Relaxed structures: Mg3Y3PtCuAl

In Mg3Y3PtCuAl, every Cu atom was replaced by Co, Ag or Au. Each began in the structure of Mg3Y3PtCuAl, and the atoms and the lattice relaxed within its symmetry.

Mg3Y3PtCuAl (P-6), relaxed in BEEF-vdW (VASP):
{"group": "P-6", "cell": {"a": 7.612, "c": 4.012}, "sites": [["Al", "1f", "2/3", "1/3", 0.5], ["Cu", "1c", "1/3", "2/3", 0], ["Mg", "3k", 0.0881, 0.6629, 0.5], ["Pt", "1b", 0, 0, 0.5], ["Y", "3j", 0.3168, 0.069, 0]]}

Mg3Y3PtCuAl (P-6), relaxed in r2SCAN (VASP):
{"group": "P-6", "cell": {"a": 7.704, "c": 3.88}, "sites": [["Al", "1f", "2/3", "1/3", 0.5], ["Cu", "1c", "1/3", "2/3", 0], ["Mg", "3k", 0.0886, 0.6607, 0.5], ["Pt", "1b", 0, 0, 0.5], ["Y", "3j", 0.3101, 0.0649, 0]]}

Mg3Y3PtAgAl (P-6), relaxed in r2SCAN-L (VASP):
{"group": "P-6", "cell": {"a": 7.839, "c": 3.83}, "sites": [["Ag", "1c", "1/3", "2/3", 0], ["Al", "1f", "2/3", "1/3", 0.5], ["Mg", "3k", 0.0741, 0.6601, 0.5], ["Pt", "1b", 0, 0, 0.5], ["Y", "3j", 0.3098, 0.0655, 0]]}

Mg3Y3PtAuAl (P-6), relaxed in BEEF-vdW (VASP):
{"group": "P-6", "cell": {"a": 7.607, "c": 4.111}, "sites": [["Al", "1f", "2/3", "1/3", 0.5], ["Au", "1c", "1/3", "2/3", 0], ["Mg", "3k", 0.0829, 0.6647, 0.5], ["Pt", "1b", 0, 0, 0.5], ["Y", "3j", 0.3185, 0.0721, 0]]}

Mg3Y3PtAuAl (P-6), relaxed in r2SCAN (VASP):
{"group": "P-6", "cell": {"a": 7.561, "c": 4.09}, "sites": [["Al", "1f", "2/3", "1/3", 0.5], ["Au", "1c", "1/3", "2/3", 0], ["Mg", "3k", 0.087, 0.6658, 0.5], ["Pt", "1b", 0, 0, 0.5], ["Y", "3j", 0.3156, 0.0705, 0]]}
